Relaxed structures: ScInW2O8

Hydrostatic pressure was applied to ScInW2O8. The atoms and the lattice relaxed at each pressure.

ScInW2O8 (P-3m1), at 2 GPa, relaxed in r2SCAN:
{"group": "P-3m1", "cell": {"a": 5.792, "c": 7.07}, "sites": [["In", "1b", 0, 0, 0.5], ["O", "2d", "1/3", "2/3", 0.5046], ["O", "6i", 0.1649, 0.3297, 0.1769], ["Sc", "1a", 0, 0, 0], ["W", "2d", "1/3", "2/3", 0.2586]]}

ScInW2O8 (P-3m1), at 2 GPa, relaxed in PBEsol:
{"group": "P-3m1", "cell": {"a": 5.779, "c": 7.017}, "sites": [["In", "1b", 0, 0, 0.5], ["O", "2d", "1/3", "2/3", 0.5087], ["O", "6i", 0.1642, 0.3285, 0.1779], ["Sc", "1a", 0, 0, 0], ["W", "2d", "1/3", "2/3", 0.2604]]}

ScInW2O8 (P-3m1), at 4 GPa, relaxed in r2SCAN:
{"group": "P-3m1", "cell": {"a": 5.754, "c": 6.907}, "sites": [["In", "1b", 0, 0, 0.5], ["O", "2d", "1/3", "2/3", 0.5176], ["O", "6i", 0.1645, 0.3291, 0.1806], ["Sc", "1a", 0, 0, 0], ["W", "2d", "1/3", "2/3", 0.2656]]}

ScInW2O8 (P-3m1), at 4 GPa, relaxed in PBEsol:
{"group": "P-3m1", "cell": {"a": 5.739, "c": 6.858}, "sites": [["In", "1b", 0, 0, 0.5], ["O", "2d", "1/3", "2/3", 0.5219], ["O", "6i", 0.1639, 0.3278, 0.1817], ["Sc", "1a", 0, 0, 0], ["W", "2d", "1/3", "2/3", 0.2676]]}

ScInW2O8 (P-3m1), at 6 GPa, relaxed in r2SCAN:
{"group": "P-3m1", "cell": {"a": 5.72, "c": 6.785}, "sites": [["In", "1b", 0, 0, 0.5], ["O", "2d", "1/3", "2/3", 0.5279], ["O", "6i", 0.1643, 0.3286, 0.1833], ["Sc", "1a", 0, 0, 0], ["W", "2d", "1/3", "2/3", 0.2712]]}

ScInW2O8 (P-3m1), at 6 GPa, relaxed in PBEsol:
{"group": "P-3m1", "cell": {"a": 5.704, "c": 6.739}, "sites": [["In", "1b", 0, 0, 0.5], ["O", "2d", "1/3", "2/3", 0.5323], ["O", "6i", 0.1637, 0.3273, 0.1844], ["Sc", "1a", 0, 0, 0], ["W", "2d", "1/3", "2/3", 0.2732]]}

ScInW2O8 (P-3m1), at 8 GPa, relaxed in r2SCAN:
{"group": "P-3m1", "cell": {"a": 5.689, "c": 6.686}, "sites": [["In", "1b", 0, 0, 0.5], ["O", "2d", "1/3", "2/3", 0.5365], ["O", "6i", 0.1641, 0.3282, 0.1854], ["Sc", "1a", 0, 0, 0], ["W", "2d", "1/3", "2/3", 0.2758]]}

ScInW2O8 (P-3m1), at 8 GPa, relaxed in PBEsol:
{"group": "P-3m1", "cell": {"a": 5.671, "c": 6.644}, "sites": [["In", "1b", 0, 0, 0.5], ["O", "2d", "1/3", "2/3", 0.541], ["O", "6i", 0.1635, 0.3269, 0.1865], ["Sc", "1a", 0, 0, 0], ["W", "2d", "1/3", "2/3", 0.278]]}
